Relaxed structures: Ge3Si6C

Biaxial strain was applied to Ge3Si6C in the (0001) plane. Positive strain is tensile. Indices refer to the conventional cell of the ordered crystal (R3m). The atoms and the rest of the lattice relaxed, so that the only stress is the imposed one.

Ge3Si6C (R3m), relaxed in r2SCAN (VASP):
{"group": "R3m", "cell": {"a": 3.761, "c": 46.228}, "sites": [["C", "3a", 0, 0, 0.9019], ["Ge", "3a", 0, 0, 0.1012], ["Ge", "3a", 0, 0, 0.1541], ["Ge", "3a", 0, 0, 0.6976], ["Si", "3a", 0, 0, 0.2948], ["Si", "3a", 0, 0, 0.3455], ["Si", "3a", 0, 0, 0.5059], ["Si", "3a", 0, 0, 0.5565], ["Si", "3a", 0, 0, 0.7493], ["Si", "3a", 0, 0, 0.9432]]}

Ge3Si6C (R3m), -1% biaxial strain in the (0001) plane, relaxed in r2SCAN (VASP):
{"group": "R3m", "cell": {"a": 3.723, "c": 46.406}, "sites": [["C", "3a", 0, 0, 0.9018], ["Ge", "3a", 0, 0, 0.1014], ["Ge", "3a", 0, 0, 0.154], ["Ge", "3a", 0, 0, 0.6978], ["Si", "3a", 0, 0, 0.2949], ["Si", "3a", 0, 0, 0.3453], ["Si", "3a", 0, 0, 0.5061], ["Si", "3a", 0, 0, 0.5565], ["Si", "3a", 0, 0, 0.7492], ["Si", "3a", 0, 0, 0.943]]}

Ge3Si6C (R3m), -1% biaxial strain in the (0001) plane, relaxed in PBEsol (VASP):
{"group": "R3m", "cell": {"a": 3.712, "c": 46.459}, "sites": [["C", "3a", 0, 0, 0.0984], ["Ge", "3a", 0, 0, 0.3022], ["Ge", "3a", 0, 0, 0.8459], ["Ge", "3a", 0, 0, 0.8983], ["Si", "3a", 0, 0, 0.0573], ["Si", "3a", 0, 0, 0.251], ["Si", "3a", 0, 0, 0.4431], ["Si", "3a", 0, 0, 0.4934], ["Si", "3a", 0, 0, 0.6551], ["Si", "3a", 0, 0, 0.7053]]}

Ge3Si6C (R3m), +1% biaxial strain in the (0001) plane, relaxed in r2SCAN (VASP):
{"group": "R3m", "cell": {"a": 3.798, "c": 46.064}, "sites": [["C", "3a", 0, 0, 0.9019], ["Ge", "3a", 0, 0, 0.1011], ["Ge", "3a", 0, 0, 0.1542], ["Ge", "3a", 0, 0, 0.6975], ["Si", "3a", 0, 0, 0.2947], ["Si", "3a", 0, 0, 0.3456], ["Si", "3a", 0, 0, 0.5057], ["Si", "3a", 0, 0, 0.5564], ["Si", "3a", 0, 0, 0.7494], ["Si", "3a", 0, 0, 0.9434]]}

Ge3Si6C (R3m), +1% biaxial strain in the (0001) plane, relaxed in PBEsol (VASP):
{"group": "R3m", "cell": {"a": 3.787, "c": 46.065}, "sites": [["C", "3a", 0, 0, 0.0984], ["Ge", "3a", 0, 0, 0.3024], ["Ge", "3a", 0, 0, 0.8457], ["Ge", "3a", 0, 0, 0.8987], ["Si", "3a", 0, 0, 0.057], ["Si", "3a", 0, 0, 0.2506], ["Si", "3a", 0, 0, 0.4432], ["Si", "3a", 0, 0, 0.4939], ["Si", "3a", 0, 0, 0.6546], ["Si", "3a", 0, 0, 0.7054]]}

Ge3Si6C (R3m), +2% biaxial strain in the (0001) plane, relaxed in r2SCAN (VASP):
{"group": "R3m", "cell": {"a": 3.836, "c": 45.904}, "sites": [["C", "3a", 0, 0, 0.902], ["Ge", "3a", 0, 0, 0.1009], ["Ge", "3a", 0, 0, 0.1543], ["Ge", "3a", 0, 0, 0.6974], ["Si", "3a", 0, 0, 0.2947], ["Si", "3a", 0, 0, 0.3457], ["Si", "3a", 0, 0, 0.5055], ["Si", "3a", 0, 0, 0.5564], ["Si", "3a", 0, 0, 0.7495], ["Si", "3a", 0, 0, 0.9435]]}

Ge3Si6C (R3m), +2% biaxial strain in the (0001) plane, relaxed in PBEsol (VASP):
{"group": "R3m", "cell": {"a": 3.824, "c": 45.884}, "sites": [["C", "3a", 0, 0, 0.0984], ["Ge", "3a", 0, 0, 0.3026], ["Ge", "3a", 0, 0, 0.8455], ["Ge", "3a", 0, 0, 0.8989], ["Si", "3a", 0, 0, 0.0568], ["Si", "3a", 0, 0, 0.2505], ["Si", "3a", 0, 0, 0.4432], ["Si", "3a", 0, 0, 0.4942], ["Si", "3a", 0, 0, 0.6545], ["Si", "3a", 0, 0, 0.7055]]}

Ge3Si6C (R3m), +2% biaxial strain in the (0001) plane, other dimensions held, relaxed in r2SCAN (VASP):
{"group": "R3m", "cell": {"a": 3.836, "c": 46.229}, "sites": [["C", "3a", 0, 0, 0.9021], ["Ge", "3a", 0, 0, 0.1009], ["Ge", "3a", 0, 0, 0.1543], ["Ge", "3a", 0, 0, 0.6974], ["Si", "3a", 0, 0, 0.2947], ["Si", "3a", 0, 0, 0.3456], ["Si", "3a", 0, 0, 0.5056], ["Si", "3a", 0, 0, 0.5564], ["Si", "3a", 0, 0, 0.7495], ["Si", "3a", 0, 0, 0.9435]]}

Ge3Si6C (R3m), +2% biaxial strain in the (0001) plane, other dimensions held, relaxed in PBEsol (VASP):
{"group": "R3m", "cell": {"a": 3.824, "c": 46.256}, "sites": [["C", "3a", 0, 0, 0.0982], ["Ge", "3a", 0, 0, 0.3025], ["Ge", "3a", 0, 0, 0.8456], ["Ge", "3a", 0, 0, 0.8989], ["Si", "3a", 0, 0, 0.0569], ["Si", "3a", 0, 0, 0.2506], ["Si", "3a", 0, 0, 0.4432], ["Si", "3a", 0, 0, 0.4941], ["Si", "3a", 0, 0, 0.6546], ["Si", "3a", 0, 0, 0.7055]]}
